Monoclinic SnSi5Ge5C from first principles

This crystal was derived from SnSi5Ge6 (Cm; itself made from SiGe by substitution) by replacing 16.7% of the Ge by C in an ordered pattern.

How was it computed?
PBEsol: plane-wave DFT (GPAW), gave the structure
mBJ: DFT with a model potential (VASP), at the PBEsol geometry
PET-OMat-S: machine-learned potential, relaxed for itself

Computing times, on virtual CPUs of a shared server
Method | k-points | One run
PBEsol (GPAW) | 8×8×3 | 2.7 min on 8 CPUs
mBJ (VASP) | 8×8×3 | not given
PET-OMat-S | n/a | under 1 s on 1 CPU
One run is the wall time to compute the 12-atom cell from scratch, at fixed geometry with those k-points, plus any analysis of its bands, orbitals and charges, which differs between methods.

The formation energy's elemental references include diamond-cubic C.

What does the calculation predict?
Property | Method and value
Band gap (eV) | PBEsol gives 0.09, mBJ gives 0.68
Formation energy (eV/atom) | PBEsol gives 0.123, PET-OMat-S gives 0.123
Volume per atom (Å³) | PBEsol gives 20.27, PET-OMat-S gives 20.75
Bulk modulus (GPa) | PET-OMat-S gives 76
Harmonic-mean hole mass (m_e) | mBJ gives 0.19

What is known of its stability?
At 0 K, PET-OMat-S finds no imaginary vibration in a supercell of 48 atoms. In PBEsol it is unstable against its elements.

Where are the atoms?
The crystal is monoclinic (Cm). Its primitive cell in POSCAR format:
SnSi5Ge5C
1.0
-6.3548 -1.9347 0.0075
-6.3548 1.9347 0.0075
4.6332 0 -9.8971
Si C Ge Sn
5 1 5 1
Direct
0.9806 0.9806 0.9731
0.9946 0.9946 0.5009
0.6594 0.6594 0.3264
0.3267 0.3267 0.1614
0.6972 0.6972 0.8368
0.8379 0.8379 0.8133
0.1614 0.1614 0.4561
0.8295 0.8295 0.2892
0.4922 0.4922 0.1098
0.1631 0.1631 0.946
0.5178 0.5178 0.6368
0.3397 0.3397 0.7002

Sn has 2 C at 2.30 and 2 Ge at 2.63 to 2.67 Å.